Relaxed structures: Si3P4

Hydrostatic pressure was applied to Si3P4. The atoms and the lattice relaxed at each pressure.

Si3P4 (P63/m), at 1 GPa, relaxed in PBE (GPAW):
{"group": "P6_3/m", "cell": {"a": 9.754, "c": 3.671}, "sites": [["P", "2d", "1/3", "2/3", 0.75], ["P", "6h", 0.0259, 0.3709, 0.25], ["Si", "6h", 0.1739, 0.4026, 0.75]]}

Si3P4 (P63/m), at 2 GPa, relaxed in PBE (GPAW):
{"group": "P6_3/m", "cell": {"a": 9.711, "c": 3.658}, "sites": [["P", "2d", "1/3", "2/3", 0.75], ["P", "6h", 0.0254, 0.3711, 0.25], ["Si", "6h", 0.1733, 0.4022, 0.75]]}

Si3P4 (P63/m), at 3 GPa, relaxed in PBE (GPAW):
{"group": "P6_3/m", "cell": {"a": 9.671, "c": 3.646}, "sites": [["P", "2d", "1/3", "2/3", 0.75], ["P", "6h", 0.0249, 0.3714, 0.25], ["Si", "6h", 0.1727, 0.4018, 0.75]]}

Si3P4 (P63/m), at 4 GPa, relaxed in PBE (GPAW):
{"group": "P6_3/m", "cell": {"a": 9.632, "c": 3.634}, "sites": [["P", "2d", "1/3", "2/3", 0.75], ["P", "6h", 0.0245, 0.3717, 0.25], ["Si", "6h", 0.1722, 0.4014, 0.75]]}
